Relaxed structures: Ge2Si3

One point defect at a time was put into Ge2Si3: Si vacancy (site 2 of 3); Ge vacancy (next to 4 Ge). The perfect cell has 30 atoms. Its lattice was held, and the atoms relaxed.

A neutral Si vacancy (site 2 of 3) in Ge2Si3 (C2/m), 30-atom cell, relaxed in r2SCAN (VASP):
29
Lattice="-5.8667 -3.3871 0 -0.0007 -6.773 0 1.9556 1.1291 15.9581" pbc="T T T"
Si -1.942 -5.656 0.511
Si -3.922 -2.265 0.513
Si -0.003 -2.24 0.511
Si -1.992 -5.634 2.902
Si -0.009 -2.294 2.902
Si -3.887 -2.244 2.902
Si -3.919 -6.776 3.658
Si -1.962 -3.392 3.658
Ge -0.009 -0.005 3.698
Ge -3.916 -6.764 6.078
Ge -1.95 -3.395 6.078
Ge 0.011 -4.908 6.68
Ge -4.245 -4.309 6.68
Ge -1.629 -0.941 6.672
Ge -3.931 -4.498 9.178
Ge 0.005 -4.541 9.178
Ge -1.929 -1.114 9.174
Ge -1.957 -5.64 10.098
Ge -3.904 -2.254 10.109
Ge 0.003 -2.26 10.098
Si -1.962 -5.638 12.529
Si -3.901 -2.252 12.539
Si 0.002 -2.266 12.529
Si -3.911 -6.767 13.314
Si -1.95 -3.39 13.314
Si -0.001 0 13.292
Si -3.911 -6.767 15.701
Si -1.95 -3.39 15.701
Si -0.004 -0.002 15.684

A neutral Si vacancy (site 2 of 3) in Ge2Si3 (C2/m), 30-atom cell, relaxed in PBEsol (GPAW):
29
Lattice="-5.8701 -3.3891 -0.0012 0.0011 -6.7801 -0.0006 1.9592 1.1312 15.9706" pbc="T T T"
Si -1.934 -5.662 0.526
Si -3.923 -2.265 0.524
Si 0.001 -2.235 0.526
Si -1.977 -5.641 2.923
Si -0.003 -2.283 2.924
Si -3.89 -2.246 2.916
Si -3.916 -6.781 3.665
Si -1.959 -3.392 3.666
Ge 0.002 0.001 3.794
Ge -3.921 -6.776 6.099
Ge -1.958 -3.398 6.099
Ge 0.004 -4.984 6.631
Ge -4.313 -4.285 6.631
Ge -1.588 -0.917 6.645
Ge -3.935 -4.503 9.144
Ge 0.004 -4.547 9.144
Ge -1.934 -1.116 9.153
Ge -1.958 -5.645 10.093
Ge -3.911 -2.258 10.106
Ge 0.003 -2.264 10.094
Si -1.959 -5.64 12.538
Si 0.007 -2.268 12.539
Si -3.899 -2.251 12.55
Si -3.909 -6.77 13.329
Si -1.946 -3.391 13.33
Si 0.003 0.002 13.303
Si -3.905 -6.765 15.724
Si -1.941 -3.39 15.724
Si 0.001 0.001 15.704

A neutral Ge vacancy (next to 4 Ge) in Ge2Si3 (C2/m), 30-atom cell, relaxed in r2SCAN (VASP):
29
Lattice="-5.8667 -3.3871 0 -0.0007 -6.773 0 1.9556 1.1291 15.9581" pbc="T T T"
Si -1.959 -5.641 0.374
Si -3.915 -2.261 0.351
Si 0.002 -2.262 0.374
Si -3.912 -2.259 2.744
Si -1.954 -5.636 2.76
Si 0.008 -2.26 2.76
Si -3.894 -6.783 3.528
Si -1.955 -3.367 3.528
Si -0.007 -0.004 3.519
Ge -0.032 -0.018 5.946
Ge -3.859 -6.796 5.964
Ge -1.949 -3.33 5.964
Ge -3.906 -4.509 6.813
Ge 0.008 -4.514 6.813
Ge -1.933 -1.116 7.063
Ge -3.917 -4.506 9.278
Ge 0.005 -4.525 9.278
Ge -1.966 -6.011 9.927
Ge -0.323 -2.083 9.927
Ge -3.593 -2.074 9.954
Si -1.964 -5.681 12.385
Si -3.898 -2.25 12.396
Si -0.036 -2.247 12.385
Si -3.929 -6.773 13.16
Si -1.964 -3.403 13.16
Si -0.001 -0.001 13.166
Si -3.922 -6.769 15.547
Si -1.957 -3.398 15.547
Si 0.006 0.003 15.556

A neutral Ge vacancy (next to 4 Ge) in Ge2Si3 (C2/m), 30-atom cell, relaxed in PBEsol (GPAW):
29
Lattice="-5.8701 -3.3891 -0.0012 0.0011 -6.7801 -0.0006 1.9592 1.1312 15.9706" pbc="T T T"
Si -3.918 -2.262 0.339
Si -1.957 -5.644 0.366
Si 0.005 -2.264 0.366
Si -3.919 -2.262 2.74
Si -1.955 -5.639 2.759
Si 0.01 -2.264 2.759
Si -3.894 -6.793 3.529
Si -1.959 -3.367 3.53
Si -0.013 -0.008 3.528
Ge -3.834 -6.832 5.977
Ge -1.963 -3.295 5.977
Ge -0.084 -0.048 5.972
Ge -3.921 -4.526 6.827
Ge -0.008 -4.524 6.827
Ge -1.959 -1.131 7.254
Ge -3.906 -4.517 9.304
Ge 0.006 -4.515 9.304
Ge -1.944 -6.067 9.908
Ge -3.542 -2.045 9.911
Ge -0.355 -2.041 9.908
Si -1.952 -5.68 12.376
Si -3.888 -2.245 12.375
Si -0.023 -2.242 12.377
Si -3.921 -6.774 13.149
Si -1.955 -3.399 13.15
Si 0.011 0.006 13.162
Si -3.919 -6.772 15.544
Si -1.953 -3.399 15.545
Si 0.012 0.007 15.56
